Crystal record: CdNbNi2 (P4/mmm)

CdNbNi2 was derived from MgNbPt2 (P4/mmm) by replacing Mg by Cd, then replacing Pt by Ni.

How was it computed?
We optimised the atoms and lattice with plane-wave r2SCAN in our DFT code, keeping the symmetry. For comparison we relaxed it with the hybrid HSE06 (our DFT code) and PBEsol (our DFT code).

Computing times, on virtual CPUs of a shared AMD EPYC server
Method | k-points | One run
r2SCAN (our DFT code) | 13×13×5 | 25 s on 1 CPU
PBEsol (our DFT code) | 13×13×5 | 24 s on 1 CPU
r2SCAN+rVV10 (our DFT code) | 13×13×5 | 40 s on 1 CPU
HSE06 (our DFT code) | 11×11×4 | 26 s on 4 CPUs
RPA@r2SCAN (VASP) | n/a | not given
One run is the wall time to compute the 4-atom cell from scratch, at fixed geometry with those k-points, plus any analysis of its bands, orbitals and charges, which differs between methods. The RPA's time for a cell covers about twenty starts of its program, on the primitive cell and several k-meshes, which count as one run.

The properties listed below are for a state with no moment on Ni. HSE06 tends to make a metal's bands too wide and its moments too large, so a GGA is often nearer to measurement. The density of states is a broadened average over interpolated bands, and can be 20% or more from the value at the Fermi level itself.

Where are the atoms?
data_CdNbNi2
_symmetry_space_group_name_H-M 'P4/mmm'
_symmetry_Int_Tables_number 123
_cell_length_a 2.834
_cell_length_b 2.834
_cell_length_c 7.177
_cell_angle_alpha 90
_cell_angle_beta 90
_cell_angle_gamma 90
loop_
_atom_site_label
_atom_site_fract_x
_atom_site_fract_y
_atom_site_fract_z
Cd1 0 0 0
Nb1 0 0 0.5
Ni1 0.5 0.5 0.2575

What does the calculation predict?
Formation energy (eV/atom): r2SCAN gives −0.046, HSE06 gives −0.025, PBEsol gives −0.089
Volume per atom (Å³): r2SCAN gives 14.41, HSE06 gives 14.38, PBEsol gives 14.15
Bulk modulus (GPa): HSE06 gives 153, PBEsol gives 162
Density of states at E_F (states/eV per atom): r2SCAN gives 0.69, HSE06 gives 0.52, PBEsol gives 0.70
Shear modulus (GPa): PBEsol gives 56
Debye temperature from elasticity (K): PBEsol gives 337

It has no band gap in r2SCAN, and the states at the Fermi level are mainly Ni d and Nb d. It has none in HSE06 either. The machine-learned potential SevenNet-0 has no result, as it relaxes the crystal to another structure.

What is known of its stability?
At 0 K, r2SCAN finds no imaginary vibration at the zone centre. The RPA's numerical error is about 5 meV per atom in a crystal with a clear gap and 15 in one without, or at times three times that, so it doesn't resolve smaller differences. Its formation energies count from magnetic elements whose own energies can be 0.1 to 0.2 eV per atom off. In RPA@r2SCAN (VASP), at the r2SCAN geometry, this crystal's formation energy from the elements is −0.071 eV/atom.